Orthorhombic LiGePO5 from first principles

LiGePO5 was modelled from LiTiPO5 (Pnma) by replacing Ti by Ge.

Method
The geometry is from LDA (420 eV cutoff) under symmetry constraints. Single-point runs followed with the hybrid HSE03 and r2SCAN+D3(BJ)-ATM. Values from the machine-learned potential CHGNet 0.3.0 follow a separate relaxation.

Computing times, on virtual CPUs of a shared Intel Xeon (Granite Rapids) server
Method | k-points | One run
LDA | 6×5×5 | 2.6 min on 2 CPUs
r2SCAN+D3(BJ)-ATM | 6×5×5 | 3.9 min on 1 CPU
HSE03 | 3×3×3 | 6.9 min on 2 CPUs
CHGNet 0.3.0 | n/a | under 1 s on 1 CPU
One run is the wall time to compute the 32-atom cell from scratch, at fixed geometry with those k-points, plus any analysis of its bands, orbitals and charges, which differs between methods.

The formation energy's elemental references include orthorhombic P.

Structure
The crystal is orthorhombic, Pnma (No. 62), with a = 6.791 Å, b = 6.187 Å, c = 7.307 Å. Its sites are Li 4a (0, 0, 0); O 8d (0.129, 0.555, 0.245), 4c (0.392, 1/4, 0.337), 4c (0.197, 1/4, 0.002), 4c (0.066, 1/4, 0.513); P 4c (0.123, 3/4, 0.375); Ge 4c (0.138, 1/4, 0.271). Li has 6 O at 2.02 to 2.08 Å; Ge has 6 O at 1.79 to 2.00 Å; P has 4 O at 1.53 to 1.54 Å.

Properties
Property | Method and value
Band gap (eV) | LDA gives 3.58, HSE03 gives 5.38, r2SCAN+D3(BJ)-ATM gives 4.42
Formation energy (eV/atom) | LDA gives −2.377
Volume per atom (Å³) | LDA gives 9.59, CHGNet 0.3.0 gives 10.25
Bulk modulus (GPa) | CHGNet 0.3.0 gives 100
Harmonic-mean electron mass (m_e) | LDA gives 0.510, r2SCAN+D3(BJ)-ATM gives 0.493

In LDA the gap is indirect; the valence edge is mainly O p; the conduction edge is mainly Ge s and O s.

Stability
At 0 K, CHGNet 0.3.0 finds no imaginary vibration at the zone centre.